Relaxed structures: Ni2Cu3

Films of Ni2Cu3 with (001) faces were cut to different thicknesses. Each has the bulk's composition, and bare surfaces. Indices refer to the conventional cell of the ordered crystal (C2/m). On the cubic axes of the simpler crystal in which Ni and Cu aren't told apart, (001) is of the type {311}. The in-plane lattice was held at the bulk's, and all atoms relaxed.

The (001) surface of Ni2Cu3 (C2/m), 5.3 Å film, spin-polarized, relaxed in PBEsol (GPAW):
5
Lattice="2.4967 0 0 -1.2484 4.1269 0 0 0 17.2738" pbc="T T F"
Ni 0 2.643 6.606
Cu 1.248 0.76 7.468
Cu 1.248 3.023 8.637
Cu 0 1.158 9.806
Ni 0 3.402 10.668

The (001) surface of Ni2Cu3 (C2/m), 10.6 Å film, spin-polarized, relaxed in PBEsol (GPAW):
10
Lattice="2.4967 0 0 -1.2484 4.1269 0 0 0 22.5777" pbc="T T F"
Ni 0 2.635 6.629
Cu 1.248 0.75 7.45
Cu 1.248 3.032 8.66
Cu 0 1.133 9.691
Ni 0 3.392 10.796
Ni 1.248 1.549 11.782
Cu 1.248 3.808 12.887
Cu 0 1.908 13.917
Cu 1.248 0.064 15.128
Ni 1.248 2.305 15.949

The (001) surface of Ni2Cu3 (C2/m), 15.9 Å film, spin-polarized, relaxed in PBEsol (GPAW):
15
Lattice="2.4967 0 0 -1.2484 4.1269 0 0 0 27.8816" pbc="T T F"
Ni 0 2.647 6.611
Cu 1.248 0.762 7.442
Cu 1.248 3.041 8.644
Cu 0 1.141 9.687
Ni 0 3.395 10.774
Ni 1.248 1.557 11.786
Cu 1.248 3.809 12.855
Cu 0 1.918 13.941
Cu 1.248 0.027 15.027
Ni 1.248 2.28 16.095
Ni 0 0.441 17.107
Cu 0 2.695 18.194
Cu 1.248 0.796 19.237
Cu 1.248 3.074 20.44
Ni 0 1.189 21.27
